Relaxed structures: Pt3Se

Hydrostatic pressure was applied to Pt3Se. The atoms and the lattice relaxed at each pressure.

Pt3Se (Cmcm), relaxed in r2SCAN (VASP):
{"group": "Cmcm", "cell": {"a": 9.019, "b": 5.407, "c": 5.591}, "sites": [["Pt", "4a", 0, 0, 0], ["Pt", "8g", 0.2266, 0.2234, 0.25], ["Se", "4c", 0, 0.3716, 0.75]]}

Pt3Se (Cmcm), relaxed in HSE06 (VASP):
{"group": "Cmcm", "cell": {"a": 8.694, "b": 5.349, "c": 5.728}, "sites": [["Pt", "4a", 0, 0, 0], ["Pt", "8g", 0.2222, 0.2501, 0.25], ["Se", "4c", 0, 0.3676, 0.75]]}

Pt3Se (Cmcm), at 4 GPa, relaxed in r2SCAN (VASP):
{"group": "Cmcm", "cell": {"a": 8.868, "b": 5.335, "c": 5.578}, "sites": [["Pt", "4a", 0, 0, 0], ["Pt", "8g", 0.2236, 0.2357, 0.25], ["Se", "4c", 0, 0.3798, 0.75]]}

Pt3Se (Cmcm), at 4 GPa, relaxed in PBEsol (VASP):
{"group": "Cmcm", "cell": {"a": 8.751, "b": 5.284, "c": 5.491}, "sites": [["Pt", "4a", 0, 0, 0], ["Pt", "8g", 0.2214, 0.2464, 0.25], ["Se", "4c", 0, 0.3955, 0.75]]}

Pt3Se (Cmcm), at 8 GPa, relaxed in r2SCAN (VASP):
{"group": "Cmcm", "cell": {"a": 8.771, "b": 5.286, "c": 5.546}, "sites": [["Pt", "4a", 0, 0, 0], ["Pt", "8g", 0.2217, 0.2441, 0.25], ["Se", "4c", 0, 0.3862, 0.75]]}

Pt3Se (Cmcm), at 8 GPa, relaxed in PBEsol (VASP):
{"group": "Cmcm", "cell": {"a": 8.683, "b": 5.255, "c": 5.452}, "sites": [["Pt", "4a", 0, 0, 0], ["Pt", "8g", 0.2208, 0.2512, 0.25], ["Se", "4c", 0, 0.3999, 0.75]]}

Pt3Se (Cmcm), at 12 GPa, relaxed in r2SCAN (VASP):
{"group": "Cmcm", "cell": {"a": 8.703, "b": 5.252, "c": 5.508}, "sites": [["Pt", "4a", 0, 0, 0], ["Pt", "8g", 0.2208, 0.2495, 0.25], ["Se", "4c", 0, 0.3909, 0.75]]}

Pt3Se (Cmcm), at 12 GPa, relaxed in PBEsol (VASP):
{"group": "Cmcm", "cell": {"a": 8.632, "b": 5.233, "c": 5.417}, "sites": [["Pt", "4a", 0, 0, 0], ["Pt", "8g", 0.2209, 0.2532, 0.25], ["Se", "4c", 0, 0.4029, 0.75]]}

Pt3Se (Cmcm), at 12 GPa, relaxed in HSE06 (VASP) (doubtful: it relaxed to a cell whose proportions differ from the given one's by over 8%):
{"group": "Cmcm", "cell": {"a": 8.234, "b": 5.146, "c": 5.923}, "sites": [["Pt", "4a", 0, 0, 0], ["Pt", "8g", 0.2024, 0.3028, 0.25], ["Se", "4c", 0, 0.3619, 0.75]]}
